Relaxed structures: TiSSe

One point defect at a time was put into a sheet of TiSSe: Ti vacancy; Se vacancy. The perfect cell has 36 atoms. Its lattice was held, and the atoms relaxed.

A neutral Ti vacancy in a sheet of TiSSe, 36-atom cell, relaxed in PBEsol (GPAW):
35
Lattice="0 11.8076 0 -10.2257 -5.9038 0 0 0 15.9854" pbc="T T F"
Se -8.296 -4.79 6.437
Se -1.929 1.114 6.437
Se 0 9.58 6.437
Se -6.806 -1.99 6.482
Se -3.391 -1.958 6.511
Se -8.546 0.986 6.482
Se -5.099 1.005 6.482
Se -6.835 3.946 6.511
Se -3.419 3.913 6.482
Se 0 3.915 6.511
Se -5.127 6.908 6.482
Se -1.679 6.89 6.482
Ti -5.088 -2.938 8.143
Ti -6.817 0 8.12
Ti -5.137 2.966 8.143
Ti -3.409 5.904 8.12
Ti 0 5.876 8.143
Ti -8.574 -3.015 8.196
Ti -3.328 -0.014 8.196
Ti -1.652 2.889 8.196
Ti -8.55 3.029 8.196
Ti -6.898 5.89 8.196
Ti -1.676 8.932 8.196
S -1.675 -0.967 9.426
S 0 1.934 9.426
S -8.551 4.937 9.426
S -6.794 -3.922 9.499
S -8.512 -0.971 9.469
S -5.129 -0.983 9.469
S -6.81 1.953 9.469
S -3.432 1.981 9.499
S -5.097 4.921 9.469
S -1.713 4.933 9.469
S 0 7.845 9.499
S -3.415 7.857 9.469
